Relaxed structures: InSe

In InSe, one In atom in 16 was replaced by Cd or Pb. All runs used one cell of 32 atoms, in which the atoms and the lattice relaxed.

Cd substituting for In in InSe (Pnnm), 1 in 16, relaxed in PBEsol (VASP):
32
Lattice="-0.1619 -0.0061 -8.7162 -8.2697 -0.003 -4.206 0.0001 11.1942 0.0059" pbc="T T T"
In -6.365 6.92 -11.203
Se -6.295 1.606 -10.757
Se -6.324 9.551 -10.798
In -6.327 4.221 -10.389
In -4.254 9.835 -9.035
Se -0.161 3.974 -8.669
Se -4.252 7.207 -8.661
Se -4.252 3.978 -8.617
Cd -0.154 1.351 -8.273
In -4.279 1.353 -8.235
In -2.163 6.923 -6.921
In -6.268 6.931 -6.841
Se -2.217 1.609 -6.473
Se -2.189 9.554 -6.515
Se -6.272 1.627 -6.397
Se -6.254 9.551 -6.445
In -2.171 4.224 -6.106
In -6.282 4.252 -5.972
In -0.089 9.865 -4.803
In -4.192 9.838 -4.677
Se -0.081 3.953 -4.361
Se -0.081 7.239 -4.385
Se -4.179 3.981 -4.259
Se -4.18 7.21 -4.303
In -0.073 1.339 -3.931
In -4.138 1.356 -3.878
In -2.098 6.934 -2.559
Se -2.098 9.554 -2.163
Se -2.078 1.63 -2.116
In -2.052 4.255 -1.691
In -0.007 9.896 -0.38
Se 0 7.256 -0.025

Pb substituting for In in InSe (Pnnm), 1 in 16, relaxed in PBEsol (VASP):
32
Lattice="-0.1609 0.0162 -8.6665 -8.3738 0.0081 -4.1792 -0.0003 11.2533 -0.0178" pbc="T T T"
In -6.407 6.982 -11.1
Se -6.386 1.684 -10.674
Se -6.416 9.619 -10.747
In -6.39 4.3 -10.266
In -4.329 9.901 -8.975
Se -0.161 7.064 -8.662
Se -4.281 4.035 -8.557
Se -0.16 4.2 -8.642
Se -4.282 7.255 -8.632
Pb -0.156 1.406 -8.402
In -4.295 1.388 -8.232
In -6.322 7 -6.852
In -2.222 6.974 -6.843
Se -2.2 9.611 -6.491
Se -6.341 1.694 -6.385
Se -2.228 1.676 -6.416
Se -6.312 9.616 -6.43
In -6.324 4.325 -5.991
In -2.208 4.292 -6.009
In -0.088 9.916 -4.749
In -4.22 9.893 -4.643
Se -0.081 7.284 -4.365
Se -0.08 4.007 -4.312
Se -4.254 7.247 -4.297
Se -4.252 4.027 -4.223
In -0.074 1.372 -3.959
In -4.226 1.38 -3.898
In -2.15 6.991 -2.595
Se -2.144 9.608 -2.173
Se -2.113 1.686 -2.129
In -2.115 4.317 -1.734
In -0.007 9.673 -0.382
